Relaxed structures: Si4C3Ge

In Si4C3Ge, one Ge atom in 4 was replaced by P, As or Sb. All runs used one cell of 32 atoms, in which the atoms and the lattice relaxed.

Sb substituting for Ge in Si4C3Ge (Amm2), 1 in 4, relaxed in r2SCAN (VASP):
{"group": "Imm2", "cell": {"a": 6.705, "b": 12.759, "c": 9.544}, "sites": [["C", "2a", 0, 0, 0.0119], ["C", "2b", 0, 0.5, 0.9991], ["C", "4d", 0, 0.2478, 0.9974], ["C", "8e", 0.2452, 0.3737, 0.7528], ["C", "8e", 0.2472, 0.3721, 0.2479], ["Ge", "2a", 0, 0, 0.4839], ["Ge", "4d", 0, 0.2404, 0.4965], ["Sb", "2b", 0, 0.5, 0.4826], ["Si", "4c", 0.1888, 0, 0.8498], ["Si", "4c", 0.218, 0.5, 0.862], ["Si", "4d", 0, 0.1132, 0.6648], ["Si", "4d", 0, 0.1245, 0.1264], ["Si", "4d", 0, 0.3664, 0.6598], ["Si", "4d", 0, 0.3729, 0.1231], ["Si", "8e", 0.2255, 0.2488, 0.865]]}
